Relaxed structures: TiSiC2

In TiSiC2, every Ti atom was replaced by Ta or W. Each began in the structure of TiSiC2, and the atoms and the lattice relaxed within its symmetry.

TiSiC2 (P-4m2), relaxed in PBEsol (VASP):
{"group": "P-4m2", "cell": {"a": 3.17, "c": 9.233}, "sites": [["C", "1b", 0.5, 0.5, 0], ["C", "1c", 0.5, 0.5, 0.5], ["C", "2e", 0, 0, 0.269], ["Si", "2g", 0, 0.5, 0.6177], ["Ti", "2g", 0, 0.5, 0.1319]]}

TiSiC2 (P-4m2), relaxed in LDA (Quantum ESPRESSO):
{"group": "P-4m2", "cell": {"a": 3.146, "c": 9.166}, "sites": [["C", "1b", 0.5, 0.5, 0], ["C", "1c", 0.5, 0.5, 0.5], ["C", "2e", 0, 0, 0.269], ["Si", "2g", 0, 0.5, 0.6178], ["Ti", "2g", 0, 0.5, 0.1318]]}

TiSiC2 (P-4m2), relaxed in vdW-DF-cx (SIESTA):
{"group": "P-4m2", "cell": {"a": 3.193, "c": 9.293}, "sites": [["C", "1b", 0.5, 0.5, 0], ["C", "1c", 0.5, 0.5, 0.5], ["C", "2e", 0, 0, 0.2674], ["Si", "2g", 0, 0.5, 0.6181], ["Ti", "2g", 0, 0.5, 0.1312]]}

TaSiC2 (P-4m2), relaxed in PBEsol (VASP):
{"group": "P-4m2", "cell": {"a": 3.222, "c": 9.348}, "sites": [["C", "1b", 0.5, 0.5, 0], ["C", "1c", 0.5, 0.5, 0.5], ["C", "2e", 0, 0, 0.2759], ["Si", "2g", 0, 0.5, 0.6152], ["Ta", "2g", 0, 0.5, 0.135]]}

TaSiC2 (P-4m2), relaxed in LDA (Quantum ESPRESSO):
{"group": "P-4m2", "cell": {"a": 3.198, "c": 9.289}, "sites": [["C", "1b", 0.5, 0.5, 0], ["C", "1c", 0.5, 0.5, 0.5], ["C", "2e", 0, 0, 0.2761], ["Si", "2g", 0, 0.5, 0.6151], ["Ta", "2g", 0, 0.5, 0.1351]]}

TaSiC2 (P-4m2), relaxed in vdW-DF-cx (SIESTA):
{"group": "P-4m2", "cell": {"a": 3.237, "c": 9.41}, "sites": [["C", "1b", 0.5, 0.5, 0], ["C", "1c", 0.5, 0.5, 0.5], ["C", "2e", 0, 0, 0.2741], ["Si", "2g", 0, 0.5, 0.6157], ["Ta", "2g", 0, 0.5, 0.1342]]}

WSiC2 (P-4m2), unstable to distortion according to a learned potential, relaxed in PBEsol (VASP):
{"group": "P-4m2", "cell": {"a": 3.152, "c": 9.354}, "sites": [["C", "1b", 0.5, 0.5, 0], ["C", "1c", 0.5, 0.5, 0.5], ["C", "2e", 0, 0, 0.2713], ["Si", "2g", 0, 0.5, 0.6158], ["W", "2g", 0, 0.5, 0.1294]]}

WSiC2 (P-4m2), unstable to distortion according to a learned potential, relaxed in LDA (Quantum ESPRESSO):
{"group": "P-4m2", "cell": {"a": 3.129, "c": 9.305}, "sites": [["C", "1b", 0.5, 0.5, 0], ["C", "1c", 0.5, 0.5, 0.5], ["C", "2e", 0, 0, 0.2719], ["Si", "2g", 0, 0.5, 0.6155], ["W", "2g", 0, 0.5, 0.1297]]}

WSiC2 (P-4m2), unstable to distortion according to a learned potential, relaxed in vdW-DF-cx (SIESTA):
{"group": "P-4m2", "cell": {"a": 3.169, "c": 9.429}, "sites": [["C", "1b", 0.5, 0.5, 0], ["C", "1c", 0.5, 0.5, 0.5], ["C", "2e", 0, 0, 0.2701], ["Si", "2g", 0, 0.5, 0.6161], ["W", "2g", 0, 0.5, 0.1292]]}

WSiC2 (P-4m2), held on the lattice of TiSiC2, relaxed in PBEsol (VASP):
{"group": "P-4m2", "cell": {"a": 3.17, "c": 9.232}, "sites": [["C", "1b", 0.5, 0.5, 0], ["C", "1c", 0.5, 0.5, 0.5], ["C", "2e", 0, 0, 0.2712], ["Si", "2g", 0, 0.5, 0.6161], ["W", "2g", 0, 0.5, 0.1294]]}

WSiC2 (P-4m2), held on the lattice of TiSiC2, relaxed in LDA (Quantum ESPRESSO):
{"group": "P-4m2", "cell": {"a": 3.146, "c": 9.165}, "sites": [["C", "1b", 0.5, 0.5, 0], ["C", "1c", 0.5, 0.5, 0.5], ["C", "2e", 0, 0, 0.2718], ["Si", "2g", 0, 0.5, 0.6158], ["W", "2g", 0, 0.5, 0.1297]]}

WSiC2 (P-4m2), held on the lattice of TiSiC2, relaxed in vdW-DF-cx (SIESTA):
{"group": "P-4m2", "cell": {"a": 3.193, "c": 9.292}, "sites": [["C", "1b", 0.5, 0.5, 0], ["C", "1c", 0.5, 0.5, 0.5], ["C", "2e", 0, 0, 0.2699], ["Si", "2g", 0, 0.5, 0.6164], ["W", "2g", 0, 0.5, 0.1291]]}
